Relaxed structures: C8H6N2O2S4

Hydrostatic pressure was applied to C8H6N2O2S4. The atoms and the lattice relaxed at each pressure.

C8H6N2O2S4 (P-1), at 2 GPa, relaxed in HSE06+D3 (VASP):
{"group": "P-1", "cell": {"a": 4.611, "b": 5.358, "c": 10.202, "alpha": 82.94, "beta": 83.37, "gamma": 85.54}, "sites": [["C", "2i", 0.0555, 0.4347, 0.7562], ["C", "2i", 0.2509, 0.0256, 0.8579], ["C", "2i", 0.4142, 0.4739, 0.5573], ["C", "2i", 0.4599, 0.239, 0.6444], ["H", "2i", 0.0482, 0.9306, 0.8672], ["H", "2i", 0.2727, 0.0986, 0.9509], ["H", "2i", 0.4358, 0.8948, 0.8336], ["N", "2i", 0.2502, 0.2305, 0.7521], ["O", "2i", 0.3444, 0.9222, 0.3758], ["S", "2i", 0.1243, 0.6588, 0.6204], ["S", "2i", 0.2072, 0.5271, 0.1256]]}

C8H6N2O2S4 (P-1), at 2 GPa, relaxed in rVV10 (our DFT code):
{"group": "P-1", "cell": {"a": 4.582, "b": 5.296, "c": 10.176, "alpha": 83.85, "beta": 84.03, "gamma": 86.55}, "sites": [["C", "2i", 0.0507, 0.4343, 0.7587], ["C", "2i", 0.2519, 0.0224, 0.8613], ["C", "2i", 0.4144, 0.4734, 0.5581], ["C", "2i", 0.4597, 0.2378, 0.645], ["H", "2i", 0.0462, 0.9239, 0.8712], ["H", "2i", 0.2773, 0.1012, 0.9544], ["H", "2i", 0.438, 0.8911, 0.8362], ["N", "2i", 0.2478, 0.2287, 0.7542], ["O", "2i", 0.3423, 0.9259, 0.3751], ["S", "2i", 0.1215, 0.6635, 0.6211], ["S", "2i", 0.2157, 0.5273, 0.1216]]}

C8H6N2O2S4 (P-1), at 2 GPa, relaxed in r2SCAN+D3(BJ) (our DFT code):
{"group": "P-1", "cell": {"a": 4.581, "b": 5.297, "c": 10.095, "alpha": 83.48, "beta": 84.35, "gamma": 86.55}, "sites": [["C", "2i", 0.0526, 0.433, 0.7571], ["C", "2i", 0.2486, 0.0225, 0.8607], ["C", "2i", 0.4147, 0.4735, 0.5579], ["C", "2i", 0.4582, 0.2372, 0.6452], ["H", "2i", 0.0441, 0.9254, 0.8696], ["H", "2i", 0.2731, 0.0999, 0.954], ["H", "2i", 0.4329, 0.8919, 0.8365], ["N", "2i", 0.2466, 0.2279, 0.7531], ["O", "2i", 0.3473, 0.9253, 0.3738], ["S", "2i", 0.1258, 0.6617, 0.6202], ["S", "2i", 0.2139, 0.5309, 0.1249]]}

C8H6N2O2S4 (P-1), at 4 GPa, relaxed in HSE06+D3 (VASP) (doubtful: two programs disagree under rVV10):
{"group": "P-1", "cell": {"a": 4.483, "b": 5.39, "c": 9.677, "alpha": 82.04, "beta": 87.88, "gamma": 84.22}, "sites": [["C", "2i", 0.0482, 0.4451, 0.7533], ["C", "2i", 0.2323, 0.0219, 0.8621], ["C", "2i", 0.4126, 0.4759, 0.5572], ["C", "2i", 0.4501, 0.2347, 0.6472], ["H", "2i", 0.0224, 0.9372, 0.8618], ["H", "2i", 0.2558, 0.0878, 0.9619], ["H", "2i", 0.419, 0.8856, 0.8426], ["N", "2i", 0.2368, 0.231, 0.7525], ["O", "2i", 0.3559, 0.9349, 0.3687], ["S", "2i", 0.1288, 0.6737, 0.6162], ["S", "2i", 0.2142, 0.5142, 0.1293]]}

C8H6N2O2S4 (P-1), at 4 GPa, relaxed in rVV10 (our DFT code) (doubtful: two programs disagree under rVV10):
{"group": "P-1", "cell": {"a": 4.491, "b": 5.351, "c": 9.663, "alpha": 82.75, "beta": 88.44, "gamma": 84.78}, "sites": [["C", "2i", 0.0421, 0.4476, 0.7541], ["C", "2i", 0.2306, 0.0217, 0.8647], ["C", "2i", 0.4118, 0.4758, 0.5574], ["C", "2i", 0.4471, 0.2344, 0.6472], ["H", "2i", 0.0191, 0.9349, 0.8658], ["H", "2i", 0.258, 0.0931, 0.9644], ["H", "2i", 0.4172, 0.8846, 0.8446], ["N", "2i", 0.2311, 0.2311, 0.7531], ["O", "2i", 0.3589, 0.9388, 0.368], ["S", "2i", 0.1271, 0.6804, 0.6155], ["S", "2i", 0.2234, 0.5115, 0.1273]]}

C8H6N2O2S4 (P-1), at 4 GPa, relaxed in r2SCAN+D3(BJ) (our DFT code) (doubtful: two programs disagree under rVV10):
{"group": "P-1", "cell": {"a": 4.489, "b": 5.35, "c": 9.553, "alpha": 82.16, "beta": 89.12, "gamma": 84.46}, "sites": [["C", "2i", 0.0438, 0.4464, 0.752], ["C", "2i", 0.227, 0.0197, 0.8639], ["C", "2i", 0.4119, 0.4759, 0.5571], ["C", "2i", 0.4457, 0.2328, 0.6477], ["H", "2i", 0.0169, 0.9351, 0.8623], ["H", "2i", 0.2519, 0.0883, 0.9644], ["H", "2i", 0.4127, 0.8828, 0.8453], ["N", "2i", 0.2302, 0.2297, 0.7521], ["O", "2i", 0.363, 0.9398, 0.366], ["S", "2i", 0.1303, 0.6794, 0.6141], ["S", "2i", 0.2207, 0.5138, 0.1311]]}

C8H6N2O2S4 (P-1), at 6 GPa, relaxed in HSE06+D3 (VASP):
{"group": "P-1", "cell": {"a": 4.421, "b": 5.344, "c": 9.393, "alpha": 98.31, "beta": 90.26, "gamma": 96.2}, "sites": [["C", "2i", 0.0457, 0.5505, 0.7522], ["C", "2i", 0.2258, 0.9829, 0.8652], ["C", "2i", 0.4116, 0.5234, 0.5572], ["C", "2i", 0.4469, 0.769, 0.6491], ["H", "2i", 0.0123, 0.0648, 0.8594], ["H", "2i", 0.2492, 0.9192, 0.9688], ["H", "2i", 0.4145, 0.1222, 0.8487], ["N", "2i", 0.2324, 0.7706, 0.7534], ["O", "2i", 0.3592, 0.0565, 0.3644], ["S", "2i", 0.1297, 0.3186, 0.6138], ["S", "2i", 0.2151, 0.4899, 0.1296]]}

C8H6N2O2S4 (P-1), at 6 GPa, relaxed in rVV10 (our DFT code):
{"group": "P-1", "cell": {"a": 4.436, "b": 5.322, "c": 9.413, "alpha": 97.76, "beta": 90.57, "gamma": 95.8}, "sites": [["C", "2i", 0.0392, 0.5481, 0.7527], ["C", "2i", 0.2233, 0.9828, 0.867], ["C", "2i", 0.4106, 0.5236, 0.5572], ["C", "2i", 0.4438, 0.7687, 0.6489], ["H", "2i", 0.0086, 0.0661, 0.8628], ["H", "2i", 0.2502, 0.9147, 0.9703], ["H", "2i", 0.4116, 0.1229, 0.8497], ["N", "2i", 0.2265, 0.7699, 0.7536], ["O", "2i", 0.3621, 0.0535, 0.3642], ["S", "2i", 0.1277, 0.3125, 0.613], ["S", "2i", 0.2249, 0.4924, 0.1282]]}

C8H6N2O2S4 (P-1), at 6 GPa, relaxed in r2SCAN+D3(BJ) (our DFT code):
{"group": "P-1", "cell": {"a": 4.441, "b": 5.286, "c": 9.338, "alpha": 97.84, "beta": 90.71, "gamma": 95.75}, "sites": [["C", "2i", 0.0405, 0.55, 0.7514], ["C", "2i", 0.2232, 0.9836, 0.8667], ["C", "2i", 0.411, 0.5235, 0.5572], ["C", "2i", 0.4432, 0.7703, 0.6491], ["H", "2i", 0.0105, 0.0674, 0.8621], ["H", "2i", 0.249, 0.9144, 0.9698], ["H", "2i", 0.4104, 0.1233, 0.8498], ["N", "2i", 0.2266, 0.7714, 0.7528], ["O", "2i", 0.3646, 0.0533, 0.3629], ["S", "2i", 0.1297, 0.3139, 0.6125], ["S", "2i", 0.2233, 0.4892, 0.1307]]}
